Monoclinic NaLiCoO2 from first principles

The starting structure is that of Na2ZnO2 (P21/c), with Zn replaced by Co, and the Na on one of its sites replaced by Li.

Method
VASP relaxed the atoms and the lattice in PBE+U, with PBE PAW potentials (Li_sv, O, Na_pv, Co), a 520 eV cutoff, Gaussian smearing of 0.05 eV, U = 3.32 eV on Co d and 3×4×4 k-points along the computed cell's own vectors. r2SCAN was run once at that geometry, with no U, from the same starting spins. The spins are collinear and spin–orbit coupling is left out, so no moment has an orbital part. An atom's moment is the part within a sphere round it, so the atoms' moments needn't add up to the cell's. In a test, such moments on V to Ni lay typically 0.2 to 0.4 μB from measured ordered moments. In a test, a search of spin orders like the one below ended with antiparallel spins for three in four known antiferromagnets, and with parallel ones for seven in eight ferromagnets.

Computing times, on virtual CPUs of a shared server
Method | k-points | Work | Runs | Total CPU time
PBE+U (VASP) | 3×4×4 | 1 cell of 20 atoms, relaxed | 6 | 1.9 h
r2SCAN (VASP) | 3×4×4 | 1 cell of 20 atoms, fixed geometry | 1 | 41 min
A total includes any relaxation, mostly from another method's geometry, and further runs for band edges, spin states, other properties or references, whose cells and meshes can differ.

The PBE+U formation energy is against the pure elements, each relaxed by the same method but with no U on Co. It includes the fitted corrections of Wang et al. (2021) that the Materials Project uses: −0.687 eV for each O and −1.638 eV for each Co. In a test on known compounds, such values lay typically 0.05 eV per atom from measured enthalpies, and over 0.18 in one case of ten. It doesn't show whether the crystal is stable against other compounds.

Results
Net spin moment of the 20-atom cell: PBE+U gives 0.00 μB, r2SCAN gives 0.00 μB
Formation energy: PBE+U gives −1.583 eV/atom
Volume: PBE+U gives 11.58 Å³ per atom

In PBE+U the state given has antiparallel spins that cancel, and a gap at the computed k-points. Its spins started with sizes of 4 μB on Co. The crystal was first relaxed from a start with parallel spins, and two other patterns of signs were then tried at that geometry. The lower lay 35 meV per atom of Co below the first state, so it was relaxed in its turn and is the one given. The first had parallel spins, with a net moment of 12.00 μB for this cell. An order that wasn't tried may lie lower. The relaxation kept the symmetry of the atoms and their starting spins. Any distortions of under 0.02 Å were then averaged out.

Structure
The crystal is monoclinic (P21/c). Its 20-atom cell in extended XYZ format, in Å:
20
Lattice="7.3808 0 0.3709 0 5.6931 0 -0.21 0 5.5032" pbc="T T T"
Li 5.311 3.693 3.666
Li 1.755 0.846 4.96
Li 1.86 2.001 2.208
Li 5.416 4.847 0.914
O 5.979 5.253 4.648
O 1.086 2.406 3.978
O 1.191 0.44 1.226
O 6.084 3.287 1.897
O 4.546 0.525 1.951
O 2.73 3.371 1.172
O 2.625 5.169 3.923
O 4.441 2.322 4.702
Na 6.688 1.537 5.723
Na 0.378 4.383 2.903
Na 0.483 4.156 0.151
Na 6.793 1.31 2.971
Co 4.468 2.358 1.252
Co 2.808 5.205 1.87
Co 2.703 3.335 4.622
Co 4.363 0.488 4.004

Spin moments in μB, in the same order of atoms:
PBE+U: 0.00 0.00 0.00 0.00 −0.07 0.07 −0.07 0.07 −0.04 0.04 −0.04 0.04 0.00 0.00 0.00 0.00 2.60 −2.60 2.60 −2.60
r2SCAN: 0.00 0.00 0.00 0.00 −0.09 0.09 −0.09 0.09 −0.05 0.05 −0.05 0.05 0.00 0.00 0.00 0.00 2.52 −2.52 2.52 −2.52